Crystal record: Tm6Ni2Ga (Immm)

The starting structure is Materials Project mp-1188961.

VASP relaxed the atoms and the lattice in PBE, with PBE PAW potentials (Ni_pv, Ga_d, Tm_3), a 520 eV cutoff, Gaussian smearing of 0.1 eV and 4×4×4 k-points along the computed cell's own vectors. The spins are collinear and spin–orbit coupling is left out, so no moment has an orbital part. An atom's moment is the part within a sphere round it, so the atoms' moments needn't add up to the cell's.

Computing times, on virtual CPUs of a shared server
Method | k-points | Work | Runs | Total CPU time
PBE (VASP) | 4×4×4 | 1 cell of 18 atoms, relaxed | 4 | 5.5 h
A total includes any relaxation, mostly from another method's geometry, and further runs for band edges, spin states, other properties or references, whose cells and meshes can differ.

The 4f electrons of Tm are frozen in the core, as in Tm³⁺, so no computed moment includes theirs. By Hund's rules the free ion has 7 μB, from spin and orbit together, and a crystal's field can lower that. The PBE formation energy is against the pure elements, each relaxed by the same method, and has no fitted corrections. In a test on known compounds, such values lay typically 0.05 eV per atom from measured enthalpies, and over 0.18 in one case of ten. It doesn't show whether the crystal is stable against other compounds.

The crystal is orthorhombic (Immm). Its 18-atom cell in extended XYZ format, in Å:
18
Lattice="-4.5699 4.6981 4.9037 4.5699 -4.6981 4.9037 4.5699 4.6981 -4.9037" pbc="T T T"
Ni 0 1.437 4.904
Ni 4.57 3.261 0
Ni 0 0 8.607
Ni 0 0 1.2
Ga 4.57 0 0
Ga 0 4.698 0
Tm 4.57 -1.844 2.327
Tm 0 6.542 2.577
Tm 0 2.854 2.577
Tm 4.57 1.844 2.327
Tm 1.774 0 6.603
Tm 1.774 0 3.205
Tm 2.795 4.698 -1.699
Tm 2.795 4.698 1.699
Tm 1.981 1.696 0
Tm -2.588 3.002 4.904
Tm 7.158 1.696 0
Tm 2.588 3.002 4.904

Spin moments in μB, without the 4f electrons of Tm, in the same order of atoms:
PBE: 0.00 0.00 0.00 0.00 0.00 0.00 0.00 0.00 0.00 0.00 0.00 0.00 0.00 0.00 0.00 0.00 0.00 0.00

Property | Method and value
Net spin moment of the 18-atom cell, without the 4f electrons of Tm | PBE gives 0.00 μB
Formation energy | PBE gives −0.397 eV/atom
Volume | PBE gives 23.40 Å³ per atom

In PBE the state given has no atom with a moment of 0.1 μB or more, and no gap or one of under 0.1 eV. Its spins started with sizes of 1.5 μB on Ni. The crystal was first relaxed from a start with parallel spins, and two other patterns of signs were then tried at that geometry. Both ended with much the same moments as the first. An order that wasn't tried may lie lower. The relaxation kept the symmetry of the atoms and their starting spins. Any distortions of under 0.02 Å were then averaged out.